Relaxed structures: TiIrRhGa

In TiIrRhGa, every Ir atom was replaced by Cu, Zn or Pd. Each began in the structure of TiIrRhGa, and the atoms and the lattice relaxed within its symmetry.

TiIrRhGa (I-4m2), relaxed in AM05 (VASP):
{"group": "I-4m2", "cell": {"a": 4.055, "c": 6.77}, "sites": [["Ga", "2b", 0, 0, 0.5], ["Ir", "2c", 0, 0.5, 0.25], ["Rh", "2d", 0, 0.5, 0.75], ["Ti", "2a", 0, 0, 0]]}

TiIrRhGa (I-4m2), relaxed in SOGGA (VASP):
{"group": "I-4m2", "cell": {"a": 4.051, "c": 6.766}, "sites": [["Ga", "2b", 0, 0, 0.5], ["Ir", "2c", 0, 0.5, 0.25], ["Rh", "2d", 0, 0.5, 0.75], ["Ti", "2a", 0, 0, 0]]}

TiIrRhGa (I-4m2), relaxed in r2SCAN+SOC (our DFT code):
{"group": "I-4m2", "cell": {"a": 4.087, "c": 6.786}, "sites": [["Ga", "2b", 0, 0, 0.5], ["Ir", "2c", 0, 0.5, 0.25], ["Rh", "2d", 0, 0.5, 0.75], ["Ti", "2a", 0, 0, 0]]}

TiCuRhGa (F-43m), unstable to distortion according to a learned potential, relaxed in PBEsol (our DFT code):
{"group": "F-43m", "cell": {"a": 6.015}, "sites": [["Cu", "4d", 0.25, 0.25, 0.75], ["Ga", "4b", 0, 0, 0.5], ["Rh", "4c", 0.25, 0.25, 0.25], ["Ti", "4a", 0, 0, 0]]}

TiCuRhGa (F-43m), unstable to distortion according to a learned potential, relaxed in SOGGA (VASP):
{"group": "F-43m", "cell": {"a": 6.001}, "sites": [["Cu", "4c", 0.25, 0.25, 0.25], ["Ga", "4b", 0, 0, 0.5], ["Rh", "4d", 0.25, 0.25, 0.75], ["Ti", "4a", 0, 0, 0]]}

TiCuRhGa (F-43m), unstable to distortion according to a learned potential, relaxed in r2SCAN+SOC (our DFT code):
{"group": "F-43m", "cell": {"a": 6.043}, "sites": [["Cu", "4d", 0.25, 0.25, 0.75], ["Ga", "4b", 0, 0, 0.5], ["Rh", "4c", 0.25, 0.25, 0.25], ["Ti", "4a", 0, 0, 0]]}

TiCuRhGa (started in F-43m), unstable to distortion according to a learned potential, relaxed in HSE06 (our DFT code):
{"group": "I-4m2", "cell": {"a": 4.278, "c": 6.049}, "sites": [["Cu", "2c", 0, 0.5, 0.25], ["Ga", "2b", 0, 0, 0.5], ["Rh", "2d", 0, 0.5, 0.75], ["Ti", "2a", 0, 0, 0]]}

TiZnRhGa (I-4m2), relaxed in PBEsol (our DFT code):
{"group": "I-4m2", "cell": {"a": 4.388, "c": 5.832}, "sites": [["Ga", "2b", 0, 0, 0.5], ["Rh", "2d", 0, 0.5, 0.75], ["Ti", "2a", 0, 0, 0], ["Zn", "2c", 0, 0.5, 0.25]]}

TiZnRhGa (I-4m2), relaxed in SOGGA (VASP):
{"group": "I-4m2", "cell": {"a": 4.349, "c": 5.891}, "sites": [["Ga", "2b", 0, 0, 0.5], ["Rh", "2d", 0, 0.5, 0.75], ["Ti", "2a", 0, 0, 0], ["Zn", "2c", 0, 0.5, 0.25]]}

TiZnRhGa (I-4m2), relaxed in r2SCAN+SOC (our DFT code):
{"group": "I-4m2", "cell": {"a": 4.387, "c": 5.913}, "sites": [["Ga", "2b", 0, 0, 0.5], ["Rh", "2d", 0, 0.5, 0.75], ["Ti", "2a", 0, 0, 0], ["Zn", "2c", 0, 0.5, 0.25]]}

TiZnRhGa (I-4m2), relaxed in HSE06 (our DFT code):
{"group": "I-4m2", "cell": {"a": 4.376, "c": 5.948}, "sites": [["Ga", "2b", 0, 0, 0.5], ["Rh", "2d", 0, 0.5, 0.75], ["Ti", "2a", 0, 0, 0], ["Zn", "2c", 0, 0.5, 0.25]]}

TiPdRhGa (I-4m2), relaxed in AM05 (VASP):
{"group": "I-4m2", "cell": {"a": 3.945, "c": 7.24}, "sites": [["Ga", "2b", 0, 0, 0.5], ["Pd", "2c", 0, 0.5, 0.25], ["Rh", "2d", 0, 0.5, 0.75], ["Ti", "2a", 0, 0, 0]]}

TiPdRhGa (I-4m2), relaxed in SOGGA (VASP):
{"group": "I-4m2", "cell": {"a": 3.939, "c": 7.231}, "sites": [["Ga", "2b", 0, 0, 0.5], ["Pd", "2c", 0, 0.5, 0.25], ["Rh", "2d", 0, 0.5, 0.75], ["Ti", "2a", 0, 0, 0]]}

TiCuRhGa (I-4m2), held on the lattice of TiIrRhGa, relaxed in r2SCAN (our DFT code):
{"group": "I-4m2", "cell": {"a": 4.09, "c": 6.777}, "sites": [["Cu", "2c", 0, 0.5, 0.25], ["Ga", "2b", 0, 0, 0.5], ["Rh", "2d", 0, 0.5, 0.75], ["Ti", "2a", 0, 0, 0]]}

TiCuRhGa (I-4m2), held on the lattice of TiIrRhGa, relaxed in PBEsol (our DFT code):
{"group": "I-4m2", "cell": {"a": 4.06, "c": 6.785}, "sites": [["Cu", "2c", 0, 0.5, 0.25], ["Ga", "2b", 0, 0, 0.5], ["Rh", "2d", 0, 0.5, 0.75], ["Ti", "2a", 0, 0, 0]]}

TiCuRhGa (I-4m2), held on the lattice of TiIrRhGa, relaxed in SOGGA (VASP):
{"group": "I-4m2", "cell": {"a": 4.051, "c": 6.766}, "sites": [["Cu", "2c", 0, 0.5, 0.25], ["Ga", "2b", 0, 0, 0.5], ["Rh", "2d", 0, 0.5, 0.75], ["Ti", "2a", 0, 0, 0]]}

TiCuRhGa (I-4m2), held on the lattice of TiIrRhGa, relaxed in r2SCAN+SOC (our DFT code):
{"group": "I-4m2", "cell": {"a": 4.087, "c": 6.786}, "sites": [["Cu", "2c", 0, 0.5, 0.25], ["Ga", "2b", 0, 0, 0.5], ["Rh", "2d", 0, 0.5, 0.75], ["Ti", "2a", 0, 0, 0]]}

TiCuRhGa (I-4m2), held on the lattice of TiIrRhGa, relaxed in HSE06 (our DFT code):
{"group": "I-4m2", "cell": {"a": 4.087, "c": 6.734}, "sites": [["Cu", "2c", 0, 0.5, 0.25], ["Ga", "2b", 0, 0, 0.5], ["Rh", "2d", 0, 0.5, 0.75], ["Ti", "2a", 0, 0, 0]]}
